Relaxed structures: HfTaGa

In HfTaGa, a fraction x of the Ga atoms was replaced by Si. Every composition used one cell of 12 atoms with 4 of these sites, and the atoms and the lattice relaxed.

HfTaGa (Ima2), relaxed in PBEsol (our DFT code):
{"group": "Ima2", "cell": {"a": 5.138, "b": 6.421, "c": 6.419}, "sites": [["Ga", "4a", 0, 0, 0.6489], ["Hf", "4b", 0.25, 0.6521, 0.5005], ["Ta", "4b", 0.25, 0.1567, 0.3097]]}

HfTaGa (Ima2), relaxed in N12 (VASP):
{"group": "Ima2", "cell": {"a": 5.16, "b": 6.41, "c": 6.413}, "sites": [["Ga", "4a", 0, 0, 0.648], ["Hf", "4b", 0.25, 0.6505, 0.5003], ["Ta", "4b", 0.25, 0.1585, 0.3107]]}

HfTaGa (Ima2), relaxed in HSE06 (our DFT code):
{"group": "Ima2", "cell": {"a": 5.157, "b": 6.498, "c": 6.487}, "sites": [["Ga", "4a", 0, 0, 0.6493], ["Hf", "4b", 0.25, 0.6536, 0.5006], ["Ta", "4b", 0.25, 0.1552, 0.3092]]}

Hf4Ta4Ga3Si (P2), relaxed in PBEsol (our DFT code):
{"group": "P2", "cell": {"a": 5.124, "b": 6.388, "c": 6.391, "beta": 90.14}, "sites": [["Ga", "1b", 0, 0.8508, 0.5], ["Ga", "1c", 0.5, 0.3501, 0], ["Ga", "1d", 0.5, 0.8514, 0.5], ["Hf", "2e", 0.2486, 0.0023, 0.8481], ["Hf", "2e", 0.2486, 0.4995, 0.6551], ["Si", "1a", 0, 0.3502, 0], ["Ta", "2e", 0.2464, 0.1919, 0.34], ["Ta", "2e", 0.2465, 0.6869, 0.1551]]}

Hf4Ta4Ga3Si (P2), relaxed in HSE06 (our DFT code):
{"group": "P2", "cell": {"a": 5.151, "b": 6.451, "c": 6.451, "beta": 90.16}, "sites": [["Ga", "1b", 0, 0.8507, 0.5], ["Ga", "1c", 0.5, 0.3498, 0], ["Ga", "1d", 0.5, 0.851, 0.5], ["Hf", "2e", 0.248, 0.4998, 0.6563], ["Hf", "2e", 0.2484, 0.0026, 0.8471], ["Si", "1a", 0, 0.3495, 0], ["Ta", "2e", 0.245, 0.6865, 0.1538], ["Ta", "2e", 0.2458, 0.1924, 0.3408]]}

Hf2Ta2GaSi (C2), relaxed in r2SCAN (our DFT code):
{"group": "C2", "cell": {"a": 8.195, "b": 6.392, "c": 5.141, "beta": 128.61}, "sites": [["Ga", "2b", 0, 0.3499, 0.5], ["Hf", "4c", 0.1556, 0.0025, 0.4056], ["Si", "2a", 0, 0.3504, 0], ["Ta", "4c", 0.1591, 0.6883, 0.909]]}

Hf2Ta2GaSi (C2), relaxed in PBEsol (our DFT code):
{"group": "C2", "cell": {"a": 8.151, "b": 6.348, "c": 5.122, "beta": 128.71}, "sites": [["Ga", "2b", 0, 0.35, 0.5], ["Hf", "4c", 0.155, 0.0021, 0.4047], ["Si", "2a", 0, 0.3509, 0], ["Ta", "4c", 0.1594, 0.6883, 0.9087]]}

Hf2Ta2GaSi (C2), relaxed in N12 (VASP):
{"group": "C2", "cell": {"a": 8.163, "b": 6.341, "c": 5.153, "beta": 128.91}, "sites": [["Ga", "2b", 0, 0.3508, 0.5], ["Hf", "4c", 0.1544, 0.0024, 0.4046], ["Si", "2a", 0, 0.3506, 0], ["Ta", "4c", 0.1606, 0.6878, 0.9109]]}

Hf2Ta2GaSi (C2), relaxed in HSE06 (our DFT code):
{"group": "C2", "cell": {"a": 8.21, "b": 6.407, "c": 5.144, "beta": 128.55}, "sites": [["Ga", "2b", 0, 0.3497, 0.5], ["Hf", "4c", 0.1561, 0.0025, 0.4062], ["Si", "2a", 0, 0.3503, 0], ["Ta", "4c", 0.1586, 0.6884, 0.9087]]}

Hf4Ta4GaSi3 (P2), relaxed in PBEsol (our DFT code):
{"group": "P2", "cell": {"a": 5.127, "b": 6.308, "c": 6.326, "beta": 90.12}, "sites": [["Ga", "1b", 0, 0.8508, 0.5], ["Hf", "2e", 0.2508, 0.0051, 0.8459], ["Hf", "2e", 0.2509, 0.5013, 0.6575], ["Si", "1a", 0, 0.3503, 0], ["Si", "1c", 0.5, 0.35, 0], ["Si", "1d", 0.5, 0.8509, 0.5], ["Ta", "2e", 0.2522, 0.1899, 0.3357], ["Ta", "2e", 0.2522, 0.6845, 0.1584]]}

Hf4Ta4GaSi3 (P2), relaxed in HSE06 (our DFT code):
{"group": "P2", "cell": {"a": 5.152, "b": 6.358, "c": 6.377, "beta": 90.1}, "sites": [["Ga", "1b", 0, 0.8505, 0.5], ["Hf", "2e", 0.2509, 0.0056, 0.8449], ["Hf", "2e", 0.2509, 0.5019, 0.6587], ["Si", "1a", 0, 0.3499, 0], ["Si", "1c", 0.5, 0.3495, 0], ["Si", "1d", 0.5, 0.8508, 0.5], ["Ta", "2e", 0.2523, 0.1902, 0.3358], ["Ta", "2e", 0.2526, 0.6839, 0.158]]}

HfTaSi (Ima2), relaxed in r2SCAN (our DFT code):
{"group": "Ima2", "cell": {"a": 5.132, "b": 6.335, "c": 6.322}, "sites": [["Hf", "4b", 0.25, 0.6575, 0.4951], ["Si", "4a", 0, 0, 0.6498], ["Ta", "4b", 0.25, 0.1628, 0.3142]]}

HfTaSi (Ima2), relaxed in N12 (VASP):
{"group": "Ima2", "cell": {"a": 5.139, "b": 6.299, "c": 6.288}, "sites": [["Hf", "4b", 0.25, 0.1564, 0.0044], ["Si", "4a", 0, 0, 0.3503], ["Ta", "4b", 0.25, 0.6629, 0.1862]]}

HfTaSi (Ima2), relaxed in HSE06 (our DFT code):
{"group": "Ima2", "cell": {"a": 5.139, "b": 6.341, "c": 6.328}, "sites": [["Hf", "4b", 0.25, 0.6578, 0.495], ["Si", "4a", 0, 0, 0.6498], ["Ta", "4b", 0.25, 0.1626, 0.3143]]}
